Computed properties of Ca2ZrGeO6 (Amm2)

This crystal was built from Pb2ZrSnO6 (Amm2; itself made from PbZrO3 by substitution) by replacing Sn by Ge, then replacing Pb by Ca.

Method
Structure relaxed by PBEsol in our DFT code. Also run on that structure: the hybrid PBE0@PBE (GPAW). Relaxed separately: the machine-learned potential MACE-MPA-0.

Computing times, on virtual CPUs of a shared Intel Xeon (Granite Rapids) server
Method | k-points | One run
PBEsol (our DFT code) | 4×6×6 | 34 s on 1 CPU
r2SCAN+rVV10 (our DFT code) | 4×6×6 | 72 s on 1 CPU
PBE0@PBE (GPAW) | 2×4×4 | not given
MACE-MPA-0 | n/a | under 1 s on 1 CPU
One run is the wall time to compute the 10-atom cell from scratch, at fixed geometry with those k-points, plus any analysis of its bands, orbitals and charges, which differs between methods.

A machine-learned potential finds that this structure, once disturbed, distorts and gains at least 80 meV per atom. In PBEsol, the valence edge lies off the points of symmetry and was only roughly located, which at times puts the hole mass 10% or more off.

Structure
The crystal is orthorhombic (Amm2). Its primitive cell in extended XYZ format, in Å:
10
Lattice="0 0 7.57 0.1616 -4.1048 0 4.1079 -0.0279 0" pbc="T T T"
O 2.369 -0.157 0
O 0.234 -2.362 0
O 2.367 -2.291 5.526
O 2.303 -0.21 3.785
O 0.285 -2.295 3.785
O 2.367 -2.291 2.044
Zr 2.216 -2.145 0
Ge 2.044 -1.979 3.785
Ca 4.039 -3.909 5.536
Ca 4.039 -3.909 2.034

Properties
Band gap (eV): PBEsol gives 2.90, PBE0@PBE gives 5.37
Formation energy (eV/atom): PBEsol gives −2.756, MACE-MPA-0 gives −2.813
Volume per atom (Å³): PBEsol gives 12.76, MACE-MPA-0 gives 14.00
Harmonic-mean electron mass (m_e): PBEsol gives 0.424
Harmonic-mean hole mass (m_e): PBEsol gives 1.67
Highest TO phonon at Γ (cm⁻¹): PBEsol gives 813, MACE-MPA-0 gives 773

In PBEsol the gap is indirect; the valence edge is mainly O p; the conduction edge is mainly Ge s, O p and O s.

Stability
At 0 K, PBEsol finds it unstable against strain, though PBEsol in the program VASP finds no imaginary vibration at the zone centre.